Relaxed structures: RbYCr2O6

In RbYCr2O6, every Rb atom was replaced by K or Cs. Each began in the structure of RbYCr2O6, and the atoms and the lattice relaxed within its symmetry.

KYCr2O6 (P4/mmm), held on the lattice of RbYCr2O6, spin-polarized, relaxed in PBE:
{"group": "P4/mmm", "cell": {"a": 3.896, "c": 7.424}, "sites": [["Cr", "2h", 0.5, 0.5, 0.2526], ["K", "1b", 0, 0, 0.5], ["O", "1c", 0.5, 0.5, 0], ["O", "1d", 0.5, 0.5, 0.5], ["O", "4i", 0, 0.5, 0.2184], ["Y", "1a", 0, 0, 0]]}
